KLi2LaBr6 (R3)

This crystal was derived from KNa2LaI6 (R3) by replacing Na by Li, then replacing I by Br.

The geometry is from HSE06 (VASP, 520 eV cutoff) under symmetry constraints. Values from r2SCAN (VASP) and the machine-learned potential MACE-MPA-0 follow a separate relaxation.

Computing times, on virtual CPUs of a shared Intel Xeon server
Method | k-points | One run
HSE06 (VASP) | 3×3×3 | not given
r2SCAN (VASP) | 4×4×4 | not given
TPSS (Quantum ESPRESSO) | 4×4×4 | 22 min on 4 CPUs
MGGAC (VASP) | 4×4×4 | not given
sX-LDA (VASP) | 2×2×2 | not given
MACE-MPA-0 | n/a | under 1 s on 1 CPU
One run is the wall time to compute the 10-atom cell from scratch, at fixed geometry with those k-points, plus any analysis of its bands, orbitals and charges, which differs between methods. Semilocal runs correct the energies, forces and stresses of HSE06 (VASP) for a coarse k-mesh, and a single run's time leaves them out.

The formation energy's elemental references include the Br2 molecule. The HSE06 k-mesh is coarse, which can put its gap about 0.05 eV off.

Band gap (eV): HSE06 gives 5.72, r2SCAN gives 4.29
Formation energy (eV/atom): HSE06 gives −1.966, r2SCAN gives −2.099, MACE-MPA-0 gives −1.905
Volume per atom (Å³): HSE06 gives 31.22, r2SCAN gives 30.39, MACE-MPA-0 gives 31.49
Bulk modulus (GPa): MACE-MPA-0 gives 14

At 0 K, MACE-MPA-0 finds no imaginary vibration in a supercell of 80 atoms.

The crystal is trigonal (R3). Its primitive cell in JSON:
{"lattice_angstrom": [[3.69, 2.1304, 6.6182], [-3.69, 2.1304, 6.6182], [0.0, -4.2608, 6.6182]], "species": ["Li", "Li", "K", "Br", "Br", "Br", "Br", "Br", "Br", "La"], "fractional": [[0.7974, 0.7974, 0.7974], [0.2944, 0.2944, 0.2944], [0.012, 0.012, 0.012], [0.5561, 0.922, 0.1953], [0.922, 0.1953, 0.5561], [0.1953, 0.5561, 0.922], [0.4723, 0.0692, 0.6442], [0.0692, 0.6442, 0.4723], [0.6442, 0.4723, 0.0692], [0.4957, 0.4957, 0.4957]]}

K has 6 Br at 3.21 to 3.37 Å; Li has 6 Br at 2.65 to 3.01 Å; La has 6 Br at 2.95 Å.